Crystal record: Mg2LuLaFe2 (Pnma)

The starting structure is that of MgLaRh (Pnma), with Rh replaced by Fe, and the La on one of its sites replaced by Lu.

Method
VASP relaxed the atoms and the lattice in PBE, with PBE PAW potentials (Mg, Fe_pv, La, Lu_3), a 520 eV cutoff, Gaussian smearing of 0.1 eV and 4×7×2 k-points along the computed cell's own vectors. The spins are collinear and spin–orbit coupling is left out, so no moment has an orbital part. An atom's moment is the part within a sphere round it, so the atoms' moments needn't add up to the cell's. In a test, such moments on V to Ni lay typically 0.2 to 0.4 μB from measured ordered moments. In a test, a search of spin orders like the one below ended with antiparallel spins for three in four known antiferromagnets, and with parallel ones for seven in eight ferromagnets.

Computing times, on virtual CPUs of a shared server
Method | k-points | Work | Runs | Total CPU time
PBE (VASP) | 4×7×2 | 1 cell of 24 atoms, relaxed | 5 | 12 h
A total includes any relaxation, mostly from another method's geometry, and further runs for band edges, spin states, other properties or references, whose cells and meshes can differ.

The PBE formation energy is against the pure elements, each relaxed by the same method, and has no fitted corrections. In a test on known compounds, such values lay typically 0.05 eV per atom from measured enthalpies, and over 0.18 in one case of ten.

Structure
The crystal is orthorhombic, Pnma (No. 62), with a = 7.483 Å, b = 4.005 Å, c = 17.139 Å. These and the sites are of the conventional cell, and the computed one has 24 atoms.

Element | Site | Position | Spin moment in PBE (μB)
Mg | 4c | 0.0021, 3/4, 0.4372 | −0.02
Mg | 4c | 0.1279, 1/4, 0.8572 | −0.02
Fe | 4c | 0.2607, 1/4, 0.4505 | 2.03
Fe | 4c | 0.2486, 1/4, 0.6823 | 2.02
La | 4c | 0.0409, 1/4, 0.2783 | −0.23
Lu | 4c | 0.1525, 1/4, 0.0621 | −0.33

Results
Property | Method and value
Net spin moment of the 24-atom cell | PBE gives 11.81 μB
Formation energy | PBE gives 0.152 eV/atom
Volume | PBE gives 21.40 Å³ per atom

In PBE the state given has parallel spins, and no gap or one of under 0.1 eV. Its spins started with sizes of 3 μB on Fe. The crystal was first relaxed from a start with parallel spins, and two other patterns of signs were then tried at that geometry. The first state is the one given. The nearest other had antiparallel spins that cancel, and lay within 1 meV per atom of Fe of it, above or below. So small a difference leaves the true order open. The relaxation kept the symmetry of the atoms and their starting spins. Any distortions of under 0.02 Å were then averaged out.

As the formation energy is positive, the crystal is unstable against its elements in this method.